Relaxed structures: Ir

Superlattices of Ir and Pt were built with (0001) interfaces. Each has n planes of Ir and then n of Pt, and n was varied. Each stands free: its atoms and lattice relaxed, so the two kinds of layer share one in-plane lattice. The two pure crystals are given unstrained, in the same structure.

IrPt (P-6m2), 1 + 1 superlattice, relaxed in PBEsol (Quantum ESPRESSO):
{"group": "P-6m2", "cell": {"a": 2.739, "c": 4.49}, "sites": [["Ir", "1c", "1/3", "2/3", 0], ["Pt", "1f", "2/3", "1/3", 0.5]]}

IrPt (P-3m1), 2 + 2 superlattice, relaxed in PBEsol (Quantum ESPRESSO):
{"group": "P-3m1", "cell": {"a": 2.722, "c": 9.1}, "sites": [["Ir", "2d", "1/3", "2/3", 0.1181], ["Pt", "2d", "1/3", "2/3", 0.6303]]}

IrPt (P-6m2), 3 + 3 superlattice, relaxed in PBEsol (Quantum ESPRESSO):
{"group": "P-6m2", "cell": {"a": 2.725, "c": 13.62}, "sites": [["Ir", "1f", "2/3", "1/3", 0.5], ["Ir", "2h", "1/3", "2/3", 0.3401], ["Pt", "1c", "1/3", "2/3", 0], ["Pt", "2i", "2/3", "1/3", 0.173]]}

IrPt (P-3m1), 4 + 4 superlattice, relaxed in PBEsol (Quantum ESPRESSO):
{"group": "P-3m1", "cell": {"a": 2.727, "c": 18.13}, "sites": [["Ir", "2d", "1/3", "2/3", 0.4391], ["Ir", "2d", "1/3", "2/3", 0.6804], ["Pt", "2d", "1/3", "2/3", 0.1946], ["Pt", "2d", "1/3", "2/3", 0.9351]]}
